Relaxed structures: GeSb2Te4

One point defect at a time was put into a sheet of GeSb2Te4: Ge vacancy; Sb vacancy (site 1 of 2). The perfect cell has 28 atoms. Its lattice was held, and the atoms relaxed.

A neutral Ge vacancy in a sheet of GeSb2Te4, 28-atom cell, spin-polarized, relaxed in PBEsol (VASP):
27
Lattice="8.3802 0 0 -4.1901 7.2575 0 0 0 24.0227" pbc="T T F"
Te 0 0.009 6.543
Te 4.19 0 6.54
Te -2.087 3.624 6.543
Te 2.087 3.624 6.543
Sb 2.104 1.204 8.274
Sb 6.276 1.204 8.274
Sb 0 4.849 8.274
Sb 4.19 4.838 8.262
Te 0 2.419 10.273
Te 4.19 2.421 10.25
Te -2.096 6.047 10.25
Te 2.096 6.047 10.25
Sb 0 0.015 12.27
Sb 4.19 0 12.263
Sb -2.082 3.621 12.27
Sb 2.082 3.621 12.27
Te 2.093 1.211 14.02
Te 6.288 1.211 14.02
Te 0 4.835 14.02
Te 4.19 4.838 14.047
Ge 4.19 2.546 16.202
Ge -2.205 5.984 16.202
Ge 2.205 5.984 16.202
Te 0 0.21 17.243
Te -1.913 3.524 17.243
Te 1.913 3.524 17.243
Te 4.19 0 17.348

A neutral Sb vacancy (site 1 of 2) in a sheet of GeSb2Te4, 28-atom cell, relaxed in PBEsol (VASP):
27
Lattice="8.3802 0 0 -4.1901 7.2575 0 0 0 24.0227" pbc="T T F"
Te 0 0 6.571
Te -2.023 3.671 6.683
Te 2.023 3.671 6.683
Te 0 7.174 6.683
Sb 2.087 1.205 8.296
Sb 6.293 1.205 8.296
Sb 4.19 4.847 8.296
Sb 0 4.838 8.65
Te 4.19 2.419 10.273
Te 0 2.312 10.358
Te -2.188 6.101 10.358
Te 2.188 6.101 10.358
Sb 4.19 0.012 12.25
Sb 2.106 3.623 12.25
Sb 6.274 3.623 12.25
Te 2.044 1.18 13.954
Te 6.336 1.18 13.954
Te 0 4.838 14.024
Te 4.19 4.897 13.954
Ge 4.19 2.419 15.607
Ge 0 2.414 16.006
Ge -2.099 6.05 16.006
Ge 2.099 6.05 16.006
Te 4.19 0.073 17.302
Te 2.159 3.592 17.302
Te 6.222 3.592 17.302
Te 0 0 17.403
